Relaxed structures: V5Si

In V5Si, every Si atom was replaced by Ga or Pb. Each began in the structure of V5Si, and the atoms and the lattice relaxed within its symmetry.

V5Si (Cmmm), relaxed in SOGGA (VASP):
{"group": "Cmmm", "cell": {"a": 4.063, "b": 12.195, "c": 3.078}, "sites": [["Si", "2c", 0, 0.5, 0.5], ["V", "2a", 0, 0, 0], ["V", "4i", 0, 0.3293, 0], ["V", "4j", 0, 0.1602, 0.5]]}

V5Si (Cmmm), relaxed in r2SCAN+rVV10 (our DFT code):
{"group": "Cmmm", "cell": {"a": 4.067, "b": 12.251, "c": 3.114}, "sites": [["Si", "2c", 0, 0.5, 0.5], ["V", "2a", 0, 0, 0], ["V", "4i", 0, 0.3299, 0], ["V", "4j", 0, 0.1595, 0.5]]}

V5Si (Cmmm), relaxed in HSE12s (our DFT code):
{"group": "Cmmm", "cell": {"a": 4.0, "b": 12.264, "c": 3.126}, "sites": [["Si", "2c", 0, 0.5, 0.5], ["V", "2a", 0, 0, 0], ["V", "4i", 0, 0.3308, 0], ["V", "4j", 0, 0.158, 0.5]]}

V5Ga (Cmmm), relaxed in SOGGA (VASP):
{"group": "Cmmm", "cell": {"a": 4.193, "b": 12.192, "c": 3.065}, "sites": [["Ga", "2c", 0, 0.5, 0.5], ["V", "2a", 0, 0, 0], ["V", "4i", 0, 0.3236, 0], ["V", "4j", 0, 0.1619, 0.5]]}

V5Ga (Cmmm), relaxed in r2SCAN+rVV10 (our DFT code):
{"group": "Cmmm", "cell": {"a": 4.236, "b": 12.241, "c": 3.076}, "sites": [["Ga", "2c", 0, 0.5, 0.5], ["V", "2a", 0, 0, 0], ["V", "4i", 0, 0.3232, 0], ["V", "4j", 0, 0.1618, 0.5]]}

V5Ga (Cmmm), relaxed in HSE06 (our DFT code):
{"group": "Cmmm", "cell": {"a": 4.301, "b": 12.18, "c": 3.044}, "sites": [["Ga", "2c", 0, 0.5, 0.5], ["V", "2a", 0, 0, 0], ["V", "4i", 0, 0.3195, 0], ["V", "4j", 0, 0.1627, 0.5]]}

V5Pb (Cmmm), relaxed in SOGGA (VASP):
{"group": "Cmmm", "cell": {"a": 4.365, "b": 12.464, "c": 3.184}, "sites": [["Pb", "2c", 0, 0.5, 0.5], ["V", "2a", 0, 0, 0], ["V", "4i", 0, 0.3152, 0], ["V", "4j", 0, 0.1639, 0.5]]}

V5Pb (Cmmm), relaxed in r2SCAN+rVV10 (our DFT code):
{"group": "Cmmm", "cell": {"a": 4.389, "b": 12.483, "c": 3.221}, "sites": [["Pb", "2c", 0, 0.5, 0.5], ["V", "2a", 0, 0, 0], ["V", "4i", 0, 0.3152, 0], ["V", "4j", 0, 0.1636, 0.5]]}

V5Pb (Cmmm), relaxed in HSE12s (our DFT code):
{"group": "Cmmm", "cell": {"a": 4.396, "b": 12.288, "c": 3.231}, "sites": [["Pb", "2c", 0, 0.5, 0.5], ["V", "2a", 0, 0, 0], ["V", "4i", 0, 0.3129, 0], ["V", "4j", 0, 0.1632, 0.5]]}

V5Ga (Cmmm), held on the lattice of V5Si, relaxed in r2SCAN (our DFT code):
{"group": "Cmmm", "cell": {"a": 4.073, "b": 12.28, "c": 3.123}, "sites": [["Ga", "2c", 0, 0.5, 0.5], ["V", "2a", 0, 0, 0], ["V", "4i", 0, 0.3258, 0], ["V", "4j", 0, 0.1606, 0.5]]}

V5Ga (Cmmm), held on the lattice of V5Si, relaxed in PBEsol (our DFT code):
{"group": "Cmmm", "cell": {"a": 4.064, "b": 12.212, "c": 3.085}, "sites": [["Ga", "2c", 0, 0.5, 0.5], ["V", "2a", 0, 0, 0], ["V", "4i", 0, 0.3252, 0], ["V", "4j", 0, 0.1611, 0.5]]}

V5Ga (Cmmm), held on the lattice of V5Si, relaxed in SOGGA (VASP):
{"group": "Cmmm", "cell": {"a": 4.063, "b": 12.193, "c": 3.078}, "sites": [["Ga", "2c", 0, 0.5, 0.5], ["V", "2a", 0, 0, 0], ["V", "4i", 0, 0.3254, 0], ["V", "4j", 0, 0.1612, 0.5]]}

V5Ga (Cmmm), held on the lattice of V5Si, relaxed in r2SCAN+rVV10 (our DFT code):
{"group": "Cmmm", "cell": {"a": 4.067, "b": 12.251, "c": 3.115}, "sites": [["Ga", "2c", 0, 0.5, 0.5], ["V", "2a", 0, 0, 0], ["V", "4i", 0, 0.3259, 0], ["V", "4j", 0, 0.1606, 0.5]]}

V5Ga (Cmmm), held on the lattice of V5Si, relaxed in HSE06 (our DFT code):
{"group": "Cmmm", "cell": {"a": 4.058, "b": 12.232, "c": 3.107}, "sites": [["Ga", "2c", 0, 0.5, 0.5], ["V", "2a", 0, 0, 0], ["V", "4i", 0, 0.3252, 0], ["V", "4j", 0, 0.16, 0.5]]}
